Relaxed structures: Y2H2ClI3

One point defect at a time was put into Y2H2ClI3: H vacancy (site 1 of 2); Cl-on-I antisite (site 3 of 3); H interstitial. The perfect cell has 32 atoms. Its lattice was held, and the atoms relaxed.

A neutral H vacancy (site 1 of 2) in Y2H2ClI3 (P3m1), 32-atom cell, spin-polarized, relaxed in HSE06+D3 (VASP):
{"group": "P3m1", "cell": {"a": 7.836, "c": 15.196}, "sites": [["Cl", "1c", "2/3", "1/3", 0.3688], ["Cl", "3d", 0.1624, 0.3248, 0.3734], ["H", "1c", "2/3", "1/3", 0.0049], ["H", "3d", 0.0001, 0.5001, 0.483], ["H", "3d", 0.1667, 0.3334, 0.0048], ["I", "1a", 0, 0, 0.1441], ["I", "1a", 0, 0, 0.8656], ["I", "1c", "2/3", "1/3", 0.6228], ["I", "3d", 0.0001, 0.5, 0.1443], ["I", "3d", 0.0001, 0.5, 0.8656], ["I", "3d", 0.1652, 0.3304, 0.6186], ["Y", "1b", "1/3", "2/3", 0.005], ["Y", "1b", "1/3", "2/3", 0.4793], ["Y", "3d", 0.3333, 0.1667, 0.005], ["Y", "3d", 0.341, 0.1705, 0.4806]]}

A neutral H vacancy (site 1 of 2) in Y2H2ClI3 (P3m1), 32-atom cell, spin-polarized, relaxed in rVV10 (our DFT code):
{"group": "P3m1", "cell": {"a": 7.915, "c": 14.758}, "sites": [["Cl", "1c", "2/3", "1/3", 0.3616], ["Cl", "3d", 0.1615, 0.323, 0.3672], ["H", "1c", "2/3", "1/3", 0.006], ["H", "3d", 0.0002, 0.5001, 0.481], ["H", "3d", 0.1667, 0.3334, 0.0059], ["I", "1a", 0, 0, 0.1521], ["I", "1a", 0, 0, 0.8595], ["I", "1c", "2/3", "1/3", 0.6289], ["I", "3d", 0.0002, 0.5001, 0.8595], ["I", "3d", 0.0003, 0.5001, 0.1525], ["I", "3d", 0.1651, 0.3301, 0.6237], ["Y", "1b", "1/3", "2/3", 0.0062], ["Y", "1b", "1/3", "2/3", 0.4772], ["Y", "3d", 0.3333, 0.1667, 0.0062], ["Y", "3d", 0.3427, 0.1713, 0.479]]}

A neutral H vacancy (site 1 of 2) in Y2H2ClI3 (P3m1), 32-atom cell, spin-polarized, relaxed in r2SCAN+D3(BJ) (our DFT code):
{"group": "P3m1", "cell": {"a": 7.857, "c": 14.865}, "sites": [["Cl", "1c", "2/3", "1/3", 0.3649], ["Cl", "3d", 0.1622, 0.3243, 0.3696], ["H", "1c", "2/3", "1/3", 0.0056], ["H", "3d", 0.0002, 0.5001, 0.4818], ["H", "3d", 0.1667, 0.3334, 0.0055], ["I", "1a", 0, 0, 0.1486], ["I", "1a", 0, 0, 0.8623], ["I", "1c", "2/3", "1/3", 0.6259], ["I", "3d", 0.0001, 0.5001, 0.8624], ["I", "3d", 0.0001, 0.5001, 0.1489], ["I", "3d", 0.1653, 0.3306, 0.6215], ["Y", "1b", "1/3", "2/3", 0.0058], ["Y", "1b", "1/3", "2/3", 0.4782], ["Y", "3d", 0.3333, 0.1667, 0.0057], ["Y", "3d", 0.3413, 0.1707, 0.4797]]}

A neutral Cl-on-I antisite (site 3 of 3) in Y2H2ClI3 (P3m1), 32-atom cell, relaxed in HSE06+D3 (VASP):
{"group": "P3m1", "cell": {"a": 7.836, "c": 15.196}, "sites": [["Cl", "1a", 0, 0, 0.3707], ["Cl", "1a", 0, 0, 0.5927], ["Cl", "3d", 0.002, 0.501, 0.3738], ["H", "1a", 0, 0, 0.0048], ["H", "1b", "1/3", "2/3", 0.4869], ["H", "3d", 0.3354, 0.1677, 0.4841], ["H", "3d", 0.5001, 0.0001, 0.0046], ["I", "1b", "1/3", "2/3", 0.1441], ["I", "1b", "1/3", "2/3", 0.8657], ["I", "3d", 0.3326, 0.1663, 0.8652], ["I", "3d", 0.3336, 0.1668, 0.144], ["I", "3d", 0.5004, 0.0007, 0.6233], ["Y", "1c", "2/3", "1/3", 0.0044], ["Y", "1c", "2/3", "1/3", 0.4817], ["Y", "3d", 0.1649, 0.3298, 0.4826], ["Y", "3d", 0.1666, 0.3332, 0.0049]]}

A neutral Cl-on-I antisite (site 3 of 3) in Y2H2ClI3 (P3m1), 32-atom cell, relaxed in rVV10 (our DFT code):
{"group": "P3m1", "cell": {"a": 7.915, "c": 14.758}, "sites": [["Cl", "1a", 0, 0, 0.3645], ["Cl", "1a", 0, 0, 0.5972], ["Cl", "3d", 0.0024, 0.5012, 0.3674], ["H", "1a", 0, 0, 0.0059], ["H", "1b", "1/3", "2/3", 0.4854], ["H", "3d", 0.3354, 0.1677, 0.4826], ["H", "3d", 0.5002, 0.0003, 0.0055], ["I", "1b", "1/3", "2/3", 0.1523], ["I", "1b", "1/3", "2/3", 0.8598], ["I", "3d", 0.3319, 0.166, 0.8589], ["I", "3d", 0.3338, 0.1669, 0.1522], ["I", "3d", 0.5004, 0.0008, 0.6288], ["Y", "1c", "2/3", "1/3", 0.0053], ["Y", "1c", "2/3", "1/3", 0.4799], ["Y", "3d", 0.1649, 0.3298, 0.4813], ["Y", "3d", 0.1666, 0.3332, 0.006]]}

A neutral Cl-on-I antisite (site 3 of 3) in Y2H2ClI3 (P3m1), 32-atom cell, relaxed in r2SCAN+D3(BJ) (our DFT code):
{"group": "P3m1", "cell": {"a": 7.857, "c": 14.865}, "sites": [["Cl", "1a", 0, 0, 0.367], ["Cl", "1a", 0, 0, 0.5951], ["Cl", "3d", 0.0021, 0.501, 0.37], ["H", "1a", 0, 0, 0.0056], ["H", "1b", "1/3", "2/3", 0.4858], ["H", "3d", 0.3352, 0.1676, 0.483], ["H", "3d", 0.5001, 0.0002, 0.0053], ["I", "1b", "1/3", "2/3", 0.1488], ["I", "1b", "1/3", "2/3", 0.8626], ["I", "3d", 0.3324, 0.1662, 0.862], ["I", "3d", 0.3337, 0.1668, 0.1487], ["I", "3d", 0.5004, 0.0008, 0.6261], ["Y", "1c", "2/3", "1/3", 0.0052], ["Y", "1c", "2/3", "1/3", 0.4806], ["Y", "3d", 0.1649, 0.3298, 0.4817], ["Y", "3d", 0.1666, 0.3332, 0.0057]]}

A neutral H interstitial in Y2H2ClI3 (P3m1), 32-atom cell, spin-polarized, relaxed in HSE06+D3 (VASP):
33
Lattice="7.8358 0 0 -3.9179 6.786 0 0 0 15.1963" pbc="T T T"
Y 3.911 0.003 0.08
Y 7.83 0.003 0.08
H 1.952 1.132 0.077
H 5.87 1.135 0.077
Y 1.953 3.397 0.081
Y 5.87 3.397 0.08
H -0.009 4.529 0.077
H 3.914 4.529 0.077
I -0.004 2.267 2.191
I 3.909 2.267 2.192
I -1.965 5.659 2.198
I 1.953 5.656 2.191
Cl 5.882 1.128 5.357
Cl 1.965 1.089 5.701
Cl -0.027 4.54 5.701
Cl 3.957 4.54 5.701
H -1.953 5.651 6.938
Y 4.155 0.13 7.302
Y 7.611 0.13 7.302
H -0.016 2.245 7.334
H 3.947 2.245 7.334
Y 5.883 3.123 7.302
Y 1.965 3.389 7.276
H 1.965 5.677 7.334
H -1.953 5.651 7.705
I 1.965 1.113 9.377
I -0.007 4.528 9.377
I 3.937 4.528 9.377
I 5.882 1.128 9.668
I -0.004 2.267 13.161
I 3.909 2.267 13.161
I -1.965 5.659 13.154
I 1.952 5.656 13.161

A neutral H interstitial in Y2H2ClI3 (P3m1), 32-atom cell, spin-polarized, relaxed in rVV10 (our DFT code):
33
Lattice="7.9152 0 0 -3.9576 6.8548 0 0 0 14.758" pbc="T T T"
H 1.99 1.13 0.089
H 5.948 1.136 0.09
Y -1.967 3.422 0.094
Y 1.99 3.421 0.095
H 0.007 4.566 0.089
H 3.974 4.566 0.089
Y -3.945 6.848 0.094
Y 0.01 6.848 0.094
I 0.017 2.282 2.246
I 3.962 2.283 2.244
I 1.99 5.699 2.246
I -1.968 5.706 2.255
Cl 5.928 1.147 5.126
Cl 1.969 1.106 5.443
Cl -0.048 4.597 5.443
Cl 3.984 4.597 5.443
H -1.991 5.719 6.706
Y 1.968 3.434 7.044
Y 4.169 0.135 7.068
Y 7.682 0.134 7.068
H -0.032 2.279 7.097
H 3.968 2.279 7.097
Y 5.926 3.177 7.068
H 1.968 5.743 7.097
H -1.991 5.719 7.476
I 1.969 1.135 9.194
I -0.022 4.582 9.194
I 3.959 4.582 9.194
I 5.927 1.148 9.455
I 0.016 2.282 12.693
I 3.963 2.282 12.694
I -1.968 5.706 12.68
I 1.99 5.7 12.693

A neutral H interstitial in Y2H2ClI3 (P3m1), 32-atom cell, spin-polarized, relaxed in r2SCAN+D3(BJ) (our DFT code):
33
Lattice="7.8565 0 0 -3.9283 6.804 0 0 0 14.8646" pbc="T T T"
H 1.966 1.128 0.085
H 5.895 1.133 0.086
Y -1.962 3.402 0.088
Y 1.966 3.401 0.089
H -0.002 4.537 0.085
H 3.934 4.537 0.085
Y -3.925 6.802 0.088
Y 0.001 6.802 0.088
I 0.006 2.269 2.209
I 3.926 2.269 2.209
I -1.962 5.669 2.218
I 1.966 5.664 2.209
Cl 5.891 1.135 5.19
Cl 1.962 1.094 5.522
Cl -0.038 4.558 5.522
Cl 3.962 4.558 5.522
H -1.966 5.671 6.771
Y 4.152 0.132 7.13
Y 7.628 0.132 7.13
Y 5.89 3.142 7.13
Y 1.962 3.403 7.104
H -0.025 2.256 7.156
H 3.949 2.256 7.156
H 1.962 5.698 7.156
H -1.966 5.671 7.534
I 1.962 1.123 9.22
I -0.013 4.543 9.22
I 3.937 4.543 9.22
I 5.891 1.135 9.498
I 0.006 2.269 12.827
I 3.926 2.269 12.827
I -1.962 5.669 12.816
I 1.966 5.664 12.827
